NbRh2 (Cmcm)

NbRh2 was derived from WRh2 (Cmcm) by replacing W by Nb.

How was it computed?
Structure relaxed by r2SCAN in a DFT program. Relaxed separately: the hybrid HSE06, PBEsol and the machine-learned potential SevenNet-0.

Computing times, on virtual CPUs of a shared AMD EPYC server
Method | k-points | One run
r2SCAN | 12×8×12 | 88 s on 1 CPU
PBEsol | 12×8×12 | 61 s on 1 CPU
r2SCAN+rVV10 | 12×8×12 | 46 s on 1 CPU
HSE06 | 10×7×10 | 40 s on 8 CPUs
SevenNet-0 | n/a | under 1 s on 1 CPU
One run is the wall time to compute the 6-atom cell from scratch, at fixed geometry with those k-points, plus any analysis of its bands, orbitals and charges, which differs between methods.

HSE06 tends to make a metal's bands too wide and its moments too large, so a GGA is often nearer to measurement. The density of states is a broadened average over interpolated bands, and can be 20% or more from the value at the Fermi level itself.

What does the calculation predict?
Property | r2SCAN | HSE06 | PBEsol | SevenNet-0
Formation energy (eV/atom) | −0.456 | −0.582 | −0.426 | −0.458
Volume per atom (Å³) | 15.00 | 14.83 | 14.71 | 15.42
Bulk modulus (GPa) | n/a | n/a | 258 | 201
Density of states at E_F (states/eV per atom) | 0.84 | 0.48 | 0.95 | n/a
Shear modulus (GPa) | n/a | n/a | 94 | 41
Debye temperature from elasticity (K) | n/a | n/a | 394 | 266
Highest phonon at Γ (cm⁻¹) | 219 | n/a | 217 | 198

It has no band gap in r2SCAN, and the states at the Fermi level are mainly Rh d and Nb d. It has none in HSE06 either.

What is known of its stability?
At 0 K, r2SCAN finds no imaginary vibration at the zone centre.

Where are the atoms?
data_NbRh2
_symmetry_space_group_name_H-M 'Cmcm'
_symmetry_Int_Tables_number 63
_cell_length_a 2.887
_cell_length_b 14.136
_cell_length_c 4.409
_cell_angle_alpha 90
_cell_angle_beta 90
_cell_angle_gamma 90
loop_
_atom_site_label
_atom_site_fract_x
_atom_site_fract_y
_atom_site_fract_z
Rh1 0 0.5603 0.25
Rh2 0 0.231 0.25
Nb1 0 0.1083 0.75